Computed properties of TaNbCo2Si4 (P-4m2)

This crystal was derived from TaNbCo2Al4 (P-4m2; itself made from TaNbAl6 by substitution) by replacing Al by Si.

We optimised the atoms and lattice with plane-wave r2SCAN in our DFT code, keeping the symmetry. We then ran the hybrid HSE06 (our DFT code) and RPA@r2SCAN (VASP) on the result. For comparison we relaxed it with PBEsol (our DFT code).

Computing times, on virtual CPUs of a shared AMD EPYC server
Method | k-points | One run
r2SCAN (our DFT code) | 10×10×5 | 65 s on 1 CPU
r2SCAN (GPAW) | 10×10×5 | not given
PBEsol (our DFT code) | 10×10×5 | 42 s on 1 CPU
LAK (VASP) | 10×10×5 | not given
OFR2 (VASP) | 10×10×5 | not given
HSE06 (our DFT code) | 8×8×4 | 64 s on 4 CPUs
RPA@r2SCAN (VASP) | n/a | not given
PBEsol+DMFT (w2dynamics) | 12×12×6 | not given
One run is the wall time to compute the 8-atom cell from scratch, at fixed geometry with those k-points, plus any analysis of its bands, orbitals and charges, which differs between methods. The RPA's time for a cell covers about twenty starts of its program, on the primitive cell and several k-meshes, which count as one run. DMFT's k-points and times are for primitive cells, which can have fewer atoms, and one run covers its bands and all the iterations of its loop.

A machine-learned potential finds that this structure, once disturbed, distorts and gains at least 102 meV per atom. The properties listed below are for a state with no moment on Co. The RPA's numerical error is about 5 meV per atom in a crystal with a clear gap and 15 in one without, or at times three times that, so it doesn't resolve smaller differences. Its formation energies count from magnetic elements whose own energies can be 0.1 to 0.2 eV per atom off. HSE06 tends to make a metal's bands too wide and its moments too large, so a GGA is often nearer to measurement. The density of states is a broadened average over interpolated bands, and can be 20% or more from the value at the Fermi level itself.

The crystal is tetragonal (P-4m2). Its primitive cell in POSCAR format:
TaNbCo2Si4
1.0
3.5819 0 0
0 3.5819 0
0 0 8.2217
Si Co Nb Ta
4 2 1 1
Direct
0.5 0.5 0
0 0 0.5
0 0.5 0.2517
0.5 0 0.7483
0.5 0 0.2693
0 0.5 0.7307
0 0 0
0.5 0.5 0.5

Property | Method and value
Formation energy (eV/atom) | r2SCAN gives −0.203, PBEsol gives −0.373, RPA@r2SCAN gives −0.199
Volume per atom (Å³) | r2SCAN gives 13.19, PBEsol gives 13.08
Density of states at E_F (states/eV per atom) | r2SCAN gives 0.74, HSE06 gives 0.50, PBEsol gives 0.80
Highest phonon at Γ (cm⁻¹) | PBEsol gives 419

It has no band gap in r2SCAN. It has none in HSE06 either. Dynamical mean-field theory (PBEsol+DMFT in w2dynamics; U = 7.3 eV and J = 0.88 eV on Co d; U = 3 eV and J = 0.48 eV on Nb d) describes the paramagnet at 600 K. Such results depend on U and J. The paramagnet is a Fermi liquid. It has a mass enhancement of 1.3 and no large unscreened d moment.

At 0 K, PBEsol finds it unstable, with imaginary vibration at the zone centre (down to 127i cm⁻¹).